Relaxed structures: Cs2AgSbCl6

Biaxial strain was applied to Cs2AgSbCl6 in the (001) plane. Positive strain is tensile. The atoms and the rest of the lattice relaxed, so that the only stress is the imposed one.

Cs2AgSbCl6 (Fm-3m), -1.5% biaxial strain in the (001) plane, relaxed in PBEsol (VASP):
{"group": "I4/mmm", "cell": {"a": 7.359, "c": 10.708}, "sites": [["Ag", "2b", 0, 0, 0.5], ["Cl", "4e", 0, 0, 0.2469], ["Cl", "8h", 0.2483, 0.2483, 0.5], ["Cs", "4d", 0, 0.5, 0.25], ["Sb", "2a", 0, 0, 0]]}

Cs2AgSbCl6 (Fm-3m), -1.5% biaxial strain in the (001) plane, relaxed in PBE (SIESTA):
{"group": "I4/mmm", "cell": {"a": 7.568, "c": 11.004}, "sites": [["Ag", "2b", 0, 0, 0.5], ["Cl", "4e", 0, 0, 0.2452], ["Cl", "8h", 0.2499, 0.2499, 0.5], ["Cs", "4d", 0, 0.5, 0.25], ["Sb", "2a", 0, 0, 0]]}

Cs2AgSbCl6 (Fm-3m), +1.5% biaxial strain in the (001) plane, relaxed in PBEsol (VASP):
{"group": "I4/mmm", "cell": {"a": 7.584, "c": 10.435}, "sites": [["Ag", "2b", 0, 0, 0.5], ["Cl", "4e", 0, 0, 0.2526], ["Cl", "8h", 0.2473, 0.2473, 0], ["Cs", "4d", 0, 0.5, 0.25], ["Sb", "2a", 0, 0, 0]]}

Cs2AgSbCl6 (Fm-3m), +1.5% biaxial strain in the (001) plane, relaxed in PBE (SIESTA):
{"group": "I4/mmm", "cell": {"a": 7.799, "c": 10.745}, "sites": [["Ag", "2b", 0, 0, 0.5], ["Cl", "4e", 0, 0, 0.2506], ["Cl", "8h", 0.2455, 0.2455, 0], ["Cs", "4d", 0, 0.5, 0.25], ["Sb", "2a", 0, 0, 0]]}

Cs2AgSbCl6 (Fm-3m), +3% biaxial strain in the (001) plane, relaxed in PBEsol (VASP):
{"group": "I4/mmm", "cell": {"a": 7.696, "c": 10.324}, "sites": [["Ag", "2b", 0, 0, 0.5], ["Cl", "4e", 0, 0, 0.2551], ["Cl", "8h", 0.2445, 0.2445, 0], ["Cs", "4d", 0, 0.5, 0.25], ["Sb", "2a", 0, 0, 0]]}

Cs2AgSbCl6 (Fm-3m), +3% biaxial strain in the (001) plane, relaxed in PBE (SIESTA):
{"group": "I4/mmm", "cell": {"a": 7.914, "c": 10.637}, "sites": [["Ag", "2b", 0, 0, 0.5], ["Cl", "4e", 0, 0, 0.2531], ["Cl", "8h", 0.2426, 0.2426, 0], ["Cs", "4d", 0, 0.5, 0.25], ["Sb", "2a", 0, 0, 0]]}

Cs2AgSbCl6 (Fm-3m), +3% biaxial strain in the (001) plane, other dimensions held, relaxed in PBEsol (VASP):
{"group": "I4/mmm", "cell": {"a": 7.696, "c": 10.566}, "sites": [["Ag", "2b", 0, 0, 0.5], ["Cl", "4e", 0, 0, 0.252], ["Cl", "8h", 0.2452, 0.2452, 0], ["Cs", "4d", 0, 0.5, 0.25], ["Sb", "2a", 0, 0, 0]]}

Cs2AgSbCl6 (Fm-3m), +3% biaxial strain in the (001) plane, other dimensions held, relaxed in PBE (SIESTA):
{"group": "I4/mmm", "cell": {"a": 7.914, "c": 10.866}, "sites": [["Ag", "2b", 0, 0, 0.5], ["Cl", "4e", 0, 0, 0.25], ["Cl", "8h", 0.2432, 0.2432, 0], ["Cs", "4d", 0, 0.5, 0.25], ["Sb", "2a", 0, 0, 0]]}
